Relaxed structures: HfZr

The amount of Ta in HfZr was varied, by putting it in place of one Hf atom in cells of 36, 24 and 16 atoms. In each cell the atoms and the lattice relaxed.

Ta substituting for Hf in HfZr (P-6m2), 5.56% Ta, relaxed in PBE (VASP):
{"group": "P-6m2", "cell": {"a": 9.627, "c": 10.222}, "sites": [["Hf", "1b", 0, 0, 0.5], ["Hf", "1c", "1/3", "2/3", 0], ["Hf", "1d", "1/3", "2/3", 0.5], ["Hf", "1e", "2/3", "1/3", 0], ["Hf", "1f", "2/3", "1/3", 0.5], ["Hf", "6l", 0.0011, 0.3311, 0], ["Hf", "6m", 0.3338, 0.0004, 0.5], ["Ta", "1a", 0, 0, 0], ["Zr", "6n", 0.2183, 0.1092, 0.2482], ["Zr", "6n", 0.2228, 0.4456, 0.2503], ["Zr", "6n", 0.556, 0.112, 0.2489]]}

Ta substituting for Hf in HfZr (P-6m2), 8.33% Ta, relaxed in PBE (VASP):
{"group": "R32", "cell": {"a": 11.097, "c": 15.327}, "sites": [["Hf", "6c", 0, 0, 0.3346], ["Hf", "9d", 0, 0.5003, 0], ["Hf", "18f", 0.0037, 0.5014, 0.6661], ["Ta", "3a", 0, 0, 0], ["Zr", "9e", 0, 0.3312, 0.5], ["Zr", "9e", 0, 0.8303, 0.5], ["Zr", "18f", 0.0005, 0.8369, 0.1662]]}

Ta substituting for Hf in HfZr (P-6m2), 12.5% Ta, relaxed in PBE (VASP):
{"group": "Fmm2", "cell": {"a": 10.244, "b": 12.771, "c": 11.071}, "sites": [["Hf", "4a", 0, 0, 0.5839], ["Hf", "8c", 0, 0.1233, 0.8357], ["Hf", "8c", 0, 0.1248, 0.3315], ["Hf", "8c", 0, 0.2474, 0.084], ["Ta", "4a", 0, 0, 0.0831], ["Zr", "8b", 0.25, 0.25, 0.252], ["Zr", "8d", 0.2476, 0, 0.2456], ["Zr", "16e", 0.2495, 0.1227, 0.0005]]}
